Trigonal V6C3O from first principles

This crystal was derived from Ta6C3N (R3) by replacing Ta by V, then replacing N by O.

Structure relaxed by r2SCAN in the program VASP. Also run on that structure: RPA@r2SCAN (VASP). Relaxed separately: the machine-learned potential PET-OMAD-S.

Computing times, on virtual CPUs of a shared AMD EPYC server
Method | k-points | One run
r2SCAN (VASP) | 7×7×7 | not given
r2SCAN (GPAW) | 7×7×7 | 7.9 min on 8 CPUs
MS0 (VASP) | 7×7×7 | not given
SCAN (VASP) | 7×7×7 | not given
HSE06 (VASP) | 6×6×6 | not given
RPA@r2SCAN (VASP) | n/a | not given
PET-OMAD-S | n/a | under 1 s on 1 CPU
PBEsol+DMFT (w2dynamics) | 8×8×8 | not given
One run is the wall time to compute the 10-atom cell from scratch, at fixed geometry with those k-points, plus any analysis of its bands, orbitals and charges, which differs between methods. HSE06 (VASP) takes its exact exchange from every second k-point along each axis. The RPA's time for a cell covers about twenty starts of its program, on the primitive cell and several k-meshes, which count as one run. DMFT's k-points and times are for primitive cells, which can have fewer atoms, and one run covers its bands and all the iterations of its loop.

The formation energy's elemental references include diamond-cubic C. The RPA's numerical error is about 5 meV per atom in a crystal with a clear gap and 15 in one without, or at times three times that, so it doesn't resolve smaller differences. The density of states is a broadened average over interpolated bands, and can be 20% or more from the value at the Fermi level itself.

The crystal is trigonal, R3 (No. 146, hexagonal axes), with a = 5.002 Å, c = 14.036 Å. Its sites are C 3a (0, 0, 0.0914), 3a (0, 0, 0.4087), 3a (0, 0, 0.9068); O 3a (0, 0, 0.5947); V 9b (0.0038, 0.3231, 0.0007), 9b (0.3292, 0.3412, 0.1659).

At 0 K, PET-OMAD-S finds no imaginary vibration in a supercell of 80 atoms.

Formation energy (eV/atom): r2SCAN gives −0.872, RPA@r2SCAN gives −0.774
Volume per atom (Å³): r2SCAN gives 10.14, PET-OMAD-S gives 9.90
Bulk modulus (GPa): PET-OMAD-S gives 256
Density of states at E_F (states/eV per atom): r2SCAN gives 0.49

It has no band gap in r2SCAN, and the states at the Fermi level are mainly V d. It has none in HSE06 either. The tight-binding model GFN1-xTB disagrees on the bulk modulus, giving 158 GPa. Dynamical mean-field theory (PBEsol+DMFT in w2dynamics; U = 5.8 eV and J = 0.64 eV on V d; a static U of 8 eV on O p) describes the paramagnet at 600 K. Such results depend on U and J, and some true Mott insulators stay metals. The paramagnet is a Fermi liquid. It has a mass enhancement of 1.3 and no large unscreened d moment.